Crystal record: Pb3Zn2SeTe4 (R-3m)

This crystal was modelled from Pb3Cd2SeTe4 (R-3m; itself made from PbTe by substitution) by replacing Cd by Zn.

How was it computed?
VASP relaxed the cell in PBEsol, with PBE PAW potentials (Zn, Se, Te, Pb_d), a 450 eV cutoff, Gaussian smearing of 0.1 eV. A copy was also relaxed with the machine-learned potential PET-MAD-S 1.6.

Computing times, on virtual CPUs of a shared server
Method | k-points | One run
PBEsol (VASP) | 9×9×9 | 3.2 min on 6 CPUs
PET-MAD-S 1.6 | n/a | under 1 s on 1 CPU
One run is the wall time to compute the 10-atom cell from scratch, at fixed geometry with those k-points, plus any analysis of its bands, orbitals and charges, which differs between methods.

A machine-learned potential finds that this structure, once disturbed, distorts and gains at least 84 meV per atom. The density of states is a broadened average over interpolated bands, and can be 20% or more from the value at the Fermi level itself. The orbitals' densities at the program's own Fermi level add up to more than the PBEsol density of states. Two such values in three are over 10% too low, and some by half.

Where are the atoms?
The crystal is trigonal (R-3m). Its primitive cell in extended XYZ format, in Å:
10
Lattice="2.1303 3.6899 0 -2.1303 3.6899 0 0 -2.4599 17.6919" pbc="T T T"
Se 0 0 0
Zn 0 4.92 12.381
Zn 0 0 5.311
Te 0 2.46 13.87
Te 0 0 10.881
Te 0 4.92 6.811
Te 0 2.46 3.822
Pb 0 2.46 8.846
Pb 0 4.92 1.761
Pb 0 0 15.931

What is known of its stability?
At 0 K, PET-MAD-S 1.6 finds it unstable, with imaginary vibration at the zone centre (down to 43i cm⁻¹).

What does the calculation predict?
Method | Formation energy (eV/atom) | Volume per atom (Å³) | Bulk modulus (GPa) | Density of states at E_F (states/eV per atom)
PBEsol | −0.295 | 27.81 | n/a | 0.09
PET-MAD-S 1.6 | −0.423 | 28.99 | 46 | n/a

It has no band gap in PBEsol.